Relaxed structures: Ni2GeSi

A uniaxial stress strained Ni2GeSi along [100]. Positive strain is tensile. Indices refer to the conventional cell of the ordered crystal (Pmn21). The atoms and the rest of the lattice relaxed, so that the only stress is the imposed one.

Ni2GeSi (Pmn21), -1.5% uniaxial strain along [100], relaxed in PBE (VASP):
{"group": "Pmn2_1", "cell": {"a": 3.342, "b": 5.373, "c": 5.771}, "sites": [["Ge", "2a", 0, 0.9367, 0.4194], ["Ni", "2a", 0, 0.27, 0.6881], ["Ni", "2a", 0, 0.7429, 0.8107], ["Si", "2a", 0, 0.4345, 0.0818]]}

Ni2GeSi (Pmn21), +1.5% uniaxial strain along [100], relaxed in PBE (VASP):
{"group": "Pmn2_1", "cell": {"a": 3.444, "b": 5.301, "c": 5.703}, "sites": [["Ge", "2a", 0, 0.9353, 0.4138], ["Ni", "2a", 0, 0.2699, 0.6881], ["Ni", "2a", 0, 0.7449, 0.8108], ["Si", "2a", 0, 0.4344, 0.0873]]}

Ni2GeSi (Pmn21), +3% uniaxial strain along [100], relaxed in PBE (VASP):
{"group": "Pmn2_1", "cell": {"a": 3.495, "b": 5.271, "c": 5.666}, "sites": [["Ge", "2a", 0, 0.9349, 0.4107], ["Ni", "2a", 0, 0.2701, 0.6883], ["Ni", "2a", 0, 0.7458, 0.8109], ["Si", "2a", 0, 0.4344, 0.0902]]}

Ni2GeSi (Pmn21), +3% uniaxial strain along [100], other dimensions held, relaxed in PBE (VASP):
{"group": "Pmn2_1", "cell": {"a": 3.495, "b": 5.331, "c": 5.738}, "sites": [["Ge", "2a", 0, 0.9366, 0.4129], ["Ni", "2a", 0, 0.2693, 0.6895], ["Ni", "2a", 0, 0.7438, 0.8095], ["Si", "2a", 0, 0.4359, 0.0882]]}
